Relaxed structures: Cs2HgF6

In Cs2HgF6, every Cs atom was replaced by Na, K or Rb. Each began in the structure of Cs2HgF6, and the atoms and the lattice relaxed within its symmetry.

Cs2HgF6 (Fm-3m), relaxed in PBEsol (VASP):
{"group": "Fm-3m", "cell": {"a": 9.045}, "sites": [["Cs", "8c", 0.25, 0.25, 0.25], ["F", "24e", 0, 0, 0.2315], ["Hg", "4a", 0, 0, 0]]}

Cs2HgF6 (Fm-3m), relaxed in LDA (Quantum ESPRESSO):
{"group": "Fm-3m", "cell": {"a": 8.709}, "sites": [["Cs", "8c", 0.25, 0.25, 0.25], ["F", "24e", 0, 0, 0.2367], ["Hg", "4a", 0, 0, 0]]}

Cs2HgF6 (Fm-3m), relaxed in MS0 (VASP):
{"group": "Fm-3m", "cell": {"a": 9.167}, "sites": [["Cs", "8c", 0.25, 0.25, 0.25], ["F", "24e", 0, 0, 0.229], ["Hg", "4a", 0, 0, 0]]}

Na2HgF6 (Fm-3m), unstable to distortion according to a learned potential, relaxed in PBEsol (VASP):
{"group": "Fm-3m", "cell": {"a": 8.022}, "sites": [["F", "24e", 0, 0, 0.2588], ["Hg", "4a", 0, 0, 0], ["Na", "8c", 0.25, 0.25, 0.25]]}

Na2HgF6 (Fm-3m), unstable to distortion according to a learned potential, relaxed in LDA (Quantum ESPRESSO):
{"group": "Fm-3m", "cell": {"a": 7.775}, "sites": [["F", "24e", 0, 0, 0.2628], ["Hg", "4a", 0, 0, 0], ["Na", "8c", 0.25, 0.25, 0.25]]}

K2HgF6 (Fm-3m), unstable to distortion according to a learned potential, relaxed in PBEsol (VASP):
{"group": "Fm-3m", "cell": {"a": 8.371}, "sites": [["F", "24e", 0, 0, 0.2493], ["Hg", "4a", 0, 0, 0], ["K", "8c", 0.25, 0.25, 0.25]]}

K2HgF6 (Fm-3m), unstable to distortion according to a learned potential, relaxed in LDA (Quantum ESPRESSO):
{"group": "Fm-3m", "cell": {"a": 8.034}, "sites": [["F", "24e", 0, 0, 0.2556], ["Hg", "4a", 0, 0, 0], ["K", "8c", 0.25, 0.25, 0.25]]}

Rb2HgF6 (Fm-3m), relaxed in PBEsol (VASP):
{"group": "Fm-3m", "cell": {"a": 8.638}, "sites": [["F", "24e", 0, 0, 0.2421], ["Hg", "4a", 0, 0, 0], ["Rb", "8c", 0.25, 0.25, 0.25]]}

Rb2HgF6 (Fm-3m), relaxed in LDA (Quantum ESPRESSO):
{"group": "Fm-3m", "cell": {"a": 8.293}, "sites": [["F", "24e", 0, 0, 0.2482], ["Hg", "4a", 0, 0, 0], ["Rb", "8c", 0.25, 0.25, 0.25]]}

Rb2HgF6 (Fm-3m), relaxed in MS0 (VASP):
{"group": "Fm-3m", "cell": {"a": 8.707}, "sites": [["F", "24e", 0, 0, 0.2407], ["Hg", "4a", 0, 0, 0], ["Rb", "8c", 0.25, 0.25, 0.25]]}

Rb2HgF6 (Fm-3m), held on the lattice of Cs2HgF6, relaxed in r2SCAN (VASP):
{"group": "Fm-3m", "cell": {"a": 9.076}, "sites": [["F", "24e", 0, 0, 0.2312], ["Hg", "4a", 0, 0, 0], ["Rb", "8c", 0.25, 0.25, 0.25]]}

Rb2HgF6 (Fm-3m), held on the lattice of Cs2HgF6, relaxed in PBEsol (VASP):
{"group": "Fm-3m", "cell": {"a": 9.043}, "sites": [["F", "24e", 0, 0, 0.2317], ["Hg", "4a", 0, 0, 0], ["Rb", "8c", 0.25, 0.25, 0.25]]}

Rb2HgF6 (Fm-3m), held on the lattice of Cs2HgF6, relaxed in LDA (Quantum ESPRESSO):
{"group": "Fm-3m", "cell": {"a": 8.709}, "sites": [["F", "24e", 0, 0, 0.2367], ["Hg", "4a", 0, 0, 0], ["Rb", "8c", 0.25, 0.25, 0.25]]}
